Crystal record: BaTaNb3O6 (I4/mmm)

BaTaNb3O6 was modelled from BaNb4O6 (P4/mmm) by replacing 25% of the Nb by Ta in an ordered pattern.

We optimised the atoms and lattice with plane-wave r2SCAN in VASP, keeping the symmetry. For comparison we relaxed it with the machine-learned potential SevenNet-l3i5.

Computing times, on virtual CPUs of a shared Intel Xeon server
Method | k-points | One run
r2SCAN (VASP) | 6×6×6 | not given
TM (VASP) | 6×6×6 | not given
SevenNet-l3i5 | n/a | 1.3 s on 1 CPU
PBEsol+DMFT (w2dynamics) | 6×6×6 | 21 min on 8 CPUs
One run is the wall time to compute the 22-atom cell from scratch, at fixed geometry with those k-points, plus any analysis of its bands, orbitals and charges, which differs between methods. DMFT's k-points and times are for primitive cells, which can have fewer atoms, and one run covers its bands and all the iterations of its loop.

The density of states is a broadened average over interpolated bands, and can be 20% or more from the value at the Fermi level itself.

Tetragonal, I4/mmm (No. 139), with a = 5.920 Å, c = 16.428 Å
O 4d (0, 1/2, 1/4), 2a (0, 0, 0), 2b (0, 0, 1/2), 16m (0.248, 0.248, 0.1206)
Nb 8f (1/4, 1/4, 1/4), 4e (0, 0, 0.3731)
Ta 4e (0, 0, 0.1268)
Ba 4c (0, 1/2, 0)

Property | Method and value
Formation energy (eV/atom) | r2SCAN gives −2.715, SevenNet-l3i5 gives −2.386
Volume per atom (Å³) | r2SCAN gives 13.09, SevenNet-l3i5 gives 13.58
Bulk modulus (GPa) | SevenNet-l3i5 gives 172
Density of states within 0.4 eV of E_F (states/eV per atom) | r2SCAN gives 0.22

It has no band gap in r2SCAN, and the states at the Fermi level are mainly Nb d and Ta d. Dynamical mean-field theory (PBEsol+DMFT in w2dynamics; U = 3.1 eV and J = 0.48 eV on Nb d; a static U of 8 eV on O p) describes the paramagnet at 600 K. Such results depend on U and J, and some true Mott insulators stay metals. The paramagnet is a Fermi liquid. It has a mass enhancement of 1.1 and no large unscreened d moment.

At 0 K, SevenNet-l3i5 finds no imaginary vibration at the zone centre. Its r2SCAN energy of mixing from BaNb4O6 and BaTa4O6 in the P4/mmm structure is −6 meV/atom.